Relaxed structures: HfSn2S2Se4

In HfSn2S2Se4, one S atom in 8 (next to 3 Hf) was replaced by N, P or Cl. All runs used one cell of 36 atoms, in which the atoms and the lattice relaxed.

HfSn2S2Se4 (P3m1), relaxed in r2SCAN+D3(BJ):
{"group": "P3m1", "cell": {"a": 3.753, "c": 18.426}, "sites": [["Hf", "1a", 0, 0, 0.9905], ["S", "1b", "1/3", "2/3", 0.9171], ["S", "1c", "2/3", "1/3", 0.7538], ["Se", "1b", "1/3", "2/3", 0.2457], ["Se", "1b", "1/3", "2/3", 0.5896], ["Se", "1c", "2/3", "1/3", 0.0763], ["Se", "1c", "2/3", "1/3", 0.4189], ["Sn", "1a", 0, 0, 0.3322], ["Sn", "1a", 0, 0, 0.6758]]}

HfSn2S2Se4 (P3m1), relaxed in rVV10:
{"group": "P3m1", "cell": {"a": 3.828, "c": 18.225}, "sites": [["Hf", "1a", 0, 0, 0.9898], ["S", "1b", "1/3", "2/3", 0.916], ["S", "1c", "2/3", "1/3", 0.7561], ["Se", "1b", "1/3", "2/3", 0.2431], ["Se", "1b", "1/3", "2/3", 0.5859], ["Se", "1c", "2/3", "1/3", 0.0778], ["Se", "1c", "2/3", "1/3", 0.4231], ["Sn", "1a", 0, 0, 0.3329], ["Sn", "1a", 0, 0, 0.6754]]}

N substituting for S (next to 3 Hf) in HfSn2S2Se4 (P3m1), 1 in 8, spin-polarized, relaxed in r2SCAN+D3(BJ):
{"group": "P3m1", "cell": {"a": 7.473, "c": 18.253}, "sites": [["Hf", "1b", "1/3", "2/3", 0.0122], ["Hf", "3d", 0.3022, 0.1511, 0.0135], ["N", "1a", 0, 0, 0.0499], ["S", "1c", "2/3", "1/3", 0.2446], ["S", "3d", 0.1654, 0.3308, 0.2438], ["S", "3d", 0.5002, 0.0004, 0.0837], ["Se", "1a", 0, 0, 0.4109], ["Se", "1a", 0, 0, 0.7576], ["Se", "1c", "2/3", "1/3", 0.5822], ["Se", "1c", "2/3", "1/3", 0.9296], ["Se", "3d", 0.0016, 0.5008, 0.4102], ["Se", "3d", 0.1671, 0.3341, 0.5825], ["Se", "3d", 0.1698, 0.3397, 0.9215], ["Se", "3d", 0.5007, 0.0014, 0.7581], ["Sn", "1b", "1/3", "2/3", 0.3218], ["Sn", "1b", "1/3", "2/3", 0.671], ["Sn", "3d", 0.3332, 0.1666, 0.3234], ["Sn", "3d", 0.3333, 0.1666, 0.6701]]}

N substituting for S (next to 3 Hf) in HfSn2S2Se4 (P3m1), 1 in 8, spin-polarized, relaxed in rVV10:
{"group": "P3m1", "cell": {"a": 7.622, "c": 18.021}, "sites": [["Hf", "1b", "1/3", "2/3", 0.0139], ["Hf", "3d", 0.3013, 0.1506, 0.0143], ["N", "1a", 0, 0, 0.0507], ["S", "1c", "2/3", "1/3", 0.2422], ["S", "3d", 0.1646, 0.3292, 0.241], ["S", "3d", 0.5002, 0.0004, 0.0851], ["Se", "1a", 0, 0, 0.4149], ["Se", "1a", 0, 0, 0.7603], ["Se", "1c", "2/3", "1/3", 0.5776], ["Se", "1c", "2/3", "1/3", 0.9273], ["Se", "3d", 0.0026, 0.5013, 0.4137], ["Se", "3d", 0.1675, 0.3351, 0.5784], ["Se", "3d", 0.1701, 0.3401, 0.9199], ["Se", "3d", 0.5014, 0.0028, 0.7613], ["Sn", "1b", "1/3", "2/3", 0.3211], ["Sn", "1b", "1/3", "2/3", 0.6714], ["Sn", "3d", 0.3332, 0.1666, 0.6693], ["Sn", "3d", 0.3332, 0.1666, 0.3237]]}

P substituting for S (next to 3 Hf) in HfSn2S2Se4 (P3m1), 1 in 8, spin-polarized, relaxed in r2SCAN+D3(BJ):
{"group": "P3m1", "cell": {"a": 7.507, "c": 18.272}, "sites": [["Hf", "1b", "1/3", "2/3", 0.0105], ["Hf", "3d", 0.33, 0.165, 0.0105], ["P", "1a", 0, 0, 0.0864], ["S", "1c", "2/3", "1/3", 0.2444], ["S", "3d", 0.0015, 0.5007, 0.0834], ["S", "3d", 0.1665, 0.333, 0.2442], ["Se", "1a", 0, 0, 0.4098], ["Se", "1a", 0, 0, 0.7558], ["Se", "1c", "2/3", "1/3", 0.5813], ["Se", "1c", "2/3", "1/3", 0.9231], ["Se", "3d", 0.1667, 0.3334, 0.5812], ["Se", "3d", 0.1671, 0.3343, 0.9226], ["Se", "3d", 0.5001, 0.0001, 0.756], ["Se", "3d", 0.5001, 0.0001, 0.4098], ["Sn", "1b", "1/3", "2/3", 0.3228], ["Sn", "1b", "1/3", "2/3", 0.6687], ["Sn", "3d", 0.3332, 0.1666, 0.6687], ["Sn", "3d", 0.3333, 0.1667, 0.3228]]}

P substituting for S (next to 3 Hf) in HfSn2S2Se4 (P3m1), 1 in 8, spin-polarized, relaxed in rVV10:
{"group": "P3m1", "cell": {"a": 7.66, "c": 18.077}, "sites": [["Hf", "1b", "1/3", "2/3", 0.0108], ["Hf", "3d", 0.3287, 0.1644, 0.0111], ["P", "1a", 0, 0, 0.0875], ["S", "1c", "2/3", "1/3", 0.2424], ["S", "3d", 0.0015, 0.5008, 0.084], ["S", "3d", 0.1665, 0.333, 0.2423], ["Se", "1a", 0, 0, 0.4139], ["Se", "1a", 0, 0, 0.7584], ["Se", "1c", "2/3", "1/3", 0.5771], ["Se", "1c", "2/3", "1/3", 0.9213], ["Se", "3d", 0.1666, 0.3332, 0.577], ["Se", "3d", 0.1672, 0.3343, 0.9206], ["Se", "3d", 0.5001, 0.0002, 0.7586], ["Se", "3d", 0.5002, 0.0005, 0.4139], ["Sn", "1b", "1/3", "2/3", 0.3237], ["Sn", "1b", "1/3", "2/3", 0.6679], ["Sn", "3d", 0.3332, 0.1666, 0.6679], ["Sn", "3d", 0.3333, 0.1666, 0.3236]]}

Cl substituting for S (next to 3 Hf) in HfSn2S2Se4 (P3m1), 1 in 8, relaxed in r2SCAN+D3(BJ):
{"group": "P3m1", "cell": {"a": 7.501, "c": 18.412}, "sites": [["Cl", "1a", 0, 0, 0.0869], ["Hf", "1b", "1/3", "2/3", 0.0094], ["Hf", "3d", 0.346, 0.173, 0.0068], ["S", "1c", "2/3", "1/3", 0.2457], ["S", "3d", 0.1659, 0.3319, 0.2454], ["S", "3d", 0.5015, 0.003, 0.0832], ["Se", "1a", 0, 0, 0.4103], ["Se", "1a", 0, 0, 0.7553], ["Se", "1c", "2/3", "1/3", 0.5818], ["Se", "1c", "2/3", "1/3", 0.9195], ["Se", "3d", 0.0001, 0.5001, 0.7553], ["Se", "3d", 0.165, 0.3301, 0.9245], ["Se", "3d", 0.1664, 0.3327, 0.5818], ["Se", "3d", 0.5003, 0.0006, 0.4102], ["Sn", "1b", "1/3", "2/3", 0.3238], ["Sn", "1b", "1/3", "2/3", 0.6682], ["Sn", "3d", 0.3332, 0.1666, 0.6685], ["Sn", "3d", 0.3334, 0.1667, 0.324]]}

Cl substituting for S (next to 3 Hf) in HfSn2S2Se4 (P3m1), 1 in 8, relaxed in rVV10:
{"group": "P3m1", "cell": {"a": 7.653, "c": 18.237}, "sites": [["Cl", "1a", 0, 0, 0.0887], ["Hf", "1b", "1/3", "2/3", 0.0104], ["Hf", "3d", 0.3467, 0.1734, 0.0076], ["S", "1c", "2/3", "1/3", 0.2435], ["S", "3d", 0.166, 0.332, 0.2432], ["S", "3d", 0.5016, 0.0031, 0.0845], ["Se", "1a", 0, 0, 0.414], ["Se", "1a", 0, 0, 0.7575], ["Se", "1c", "2/3", "1/3", 0.5774], ["Se", "1c", "2/3", "1/3", 0.9182], ["Se", "3d", 0.0001, 0.5, 0.7576], ["Se", "3d", 0.1648, 0.3297, 0.9236], ["Se", "3d", 0.1664, 0.3328, 0.5774], ["Se", "3d", 0.5004, 0.0008, 0.4139], ["Sn", "1b", "1/3", "2/3", 0.3245], ["Sn", "1b", "1/3", "2/3", 0.667], ["Sn", "3d", 0.3332, 0.1666, 0.6674], ["Sn", "3d", 0.3333, "1/6", 0.3245]]}
